Relaxed structures: TiBiFe2O6

A uniaxial stress strained TiBiFe2O6 along [11-20]. Positive strain is tensile. Indices refer to the conventional cell of the ordered crystal (R3). The atoms and the rest of the lattice relaxed, so that the only stress is the imposed one.

TiBiFe2O6 (R3), -0.75% uniaxial strain along [11-20], spin-polarized, relaxed in PBE (doubtful: the cells may differ in a second way, such as a distortion that only some of them made, so their differences needn't come from the stated change):
10
Lattice="2.5948 -4.7981 -1.57 -0.055 -4.8031 3.0618 -2.6987 -4.8547 -1.5665" pbc="T T T"
O -1.246 -6.466 -1.839
O 0.736 -9.018 -1.614
O 2.054 -6.382 -0.141
Fe -0.112 -10.362 -0.046
O -1.874 -8.997 -0.03
Bi -0.048 -7.235 -0.028
Fe -0.033 -3.184 0.005
Ti 0.013 -0.165 0.007
O 0.781 -8.986 1.418
O -1.01 -6.481 1.92

TiBiFe2O6 (R3), -1.5% uniaxial strain along [11-20], spin-polarized, relaxed in PBE (doubtful: the cells may differ in a second way, such as a distortion that only some of them made, so their differences needn't come from the stated change):
10
Lattice="2.5624 -4.8072 -1.5793 -0.0646 -4.8123 3.0653 -2.6912 -4.8756 -1.5791" pbc="T T T"
O -1.249 -6.492 -1.855
O 0.711 -9.048 -1.635
Fe -0.142 -10.384 -0.065
O 2.023 -6.391 -0.147
O -1.879 -9.028 -0.043
Bi -0.07 -7.254 -0.031
Fe -0.041 -3.192 0
Ti 0.017 -0.168 0.012
O 0.749 -9.004 1.41
O -1.019 -6.496 1.92

TiBiFe2O6 (R3), -2.25% uniaxial strain along [11-20], spin-polarized, relaxed in PBE (doubtful: the cells may differ in a second way, such as a distortion that only some of them made, so their differences needn't come from the stated change):
10
Lattice="2.5308 -4.8185 -1.5898 -0.0729 -4.8217 3.0676 -2.6829 -4.8973 -1.5934" pbc="T T T"
O -1.251 -6.52 -1.874
O 0.687 -9.082 -1.658
O 1.994 -6.403 -0.154
Fe -0.17 -10.409 -0.086
O -1.883 -9.06 -0.059
Bi -0.091 -7.275 -0.036
Fe -0.049 -3.199 -0.006
Ti 0.02 -0.17 0.017
O 0.72 -9.024 1.401
O -1.025 -6.512 1.917

TiBiFe2O6 (R3), -2.25% uniaxial strain along [11-20], other dimensions held, spin-polarized, relaxed in PBE (doubtful: the cells may differ in a second way, such as a distortion that only some of them made, so their differences needn't come from the stated change):
10
Lattice="2.6067 -4.7861 -1.5396 0 -4.7861 3.0792 -2.6067 -4.7861 -1.5396" pbc="T T T"
O -1.17 -6.434 -1.813
O 0.856 -8.942 -1.542
O 2.115 -6.388 -0.119
Fe -0.008 -10.268 0.001
O -1.717 -8.943 0.022
Bi -0.007 -7.167 0.021
Fe 0.002 -3.17 0.001
Ti 0.007 -0.169 0.006
O 0.872 -8.936 1.477
O -0.95 -6.404 1.945
